Co4Zn (I4/m)

The starting structure is a calculated one from the Alexandria database (agm003193486).

How was it computed?
Our DFT code relaxed the cell in r2SCAN, with our DFT code's soft PAW datasets, plane waves to 500 eV, Gaussian smearing of 0.1 eV. That geometry also served for the hybrid HSE06 (our DFT code). A copy was also relaxed with PBEsol (our DFT code) and the machine-learned potential MACE-MPA-0.

Computing times, on virtual CPUs of a shared AMD EPYC server
Method | k-points | One run
r2SCAN (our DFT code) | 12×12×12 | 93 s on 2 CPUs
r2SCAN (VASP) | 12×12×12 | not given
PBEsol (our DFT code) | 12×12×12 | 89 s on 1 CPU
r2SCAN+SOC (VASP) | 12×12×12 | not given
r2SCAN (our DFT code, second run) | 12×12×12 | 56 s on 2 CPUs
OFR2 (VASP) | 12×12×12 | not given
HSE06 (our DFT code) | 11×11×11 | 86 s on 16 CPUs
MACE-MPA-0 | n/a | under 1 s on 1 CPU
PBEsol+DMFT (w2dynamics) | 12×12×12 | not given
One run is the wall time to compute the 5-atom cell from scratch, at fixed geometry with those k-points, plus any analysis of its bands, orbitals and charges, which differs between methods. DMFT's k-points and times are for primitive cells, which can have fewer atoms, and one run covers its bands and all the iterations of its loop.

r2SCAN tends to overstate a metal's moments. HSE06 tends to make a metal's bands too wide and its moments too large, so a GGA is often nearer to measurement. The density of states is a broadened average over interpolated bands, and can be 20% or more from the value at the Fermi level itself. Bulk Co4Zn was computed with parallel spins. At its relaxed geometry under PBEsol, one antiparallel start ends about 80 meV per magnetic atom higher, and no other order was tried.

Where are the atoms?
{"space_group": "I4/m (No. 87)", "abc_angstrom": [5.624, 5.624, 3.557], "angles": [90, 90, 90], "sites": [["Co", "8h", 0.1973, 0.4052, 0], ["Zn", "2a", 0, 0, 0]]}

What is known of its stability?
At 0 K, PBEsol finds no imaginary vibration at the zone centre.

What does the calculation predict?
Formation energy (eV/atom): r2SCAN gives 0.016, PBEsol gives 0.031, MACE-MPA-0 gives 0.034
Spin moment per atom (μB): r2SCAN gives 1.39, HSE06 gives 1.46, PBEsol gives 1.19
Volume per atom (Å³): r2SCAN gives 11.25, PBEsol gives 10.82, MACE-MPA-0 gives 11.51
Bulk modulus (GPa): PBEsol gives 210, MACE-MPA-0 gives 171
Density of states at E_F (states/eV per atom): r2SCAN gives 0.68, HSE06 gives 0.40, PBEsol gives 1.13
Shear modulus (GPa): PBEsol gives 87, MACE-MPA-0 gives 66

It has no band gap in r2SCAN, and the states at the Fermi level are mainly Co d. It has none in HSE06 either. Dynamical mean-field theory (PBEsol+DMFT in w2dynamics; U = 7.3 eV and J = 0.88 eV on Co d) describes the paramagnet at 600 K. Such results depend on U and J. The paramagnet is a Fermi liquid. It has a mass enhancement of 2.5 and unscreened d moments of up to 0.8 μB.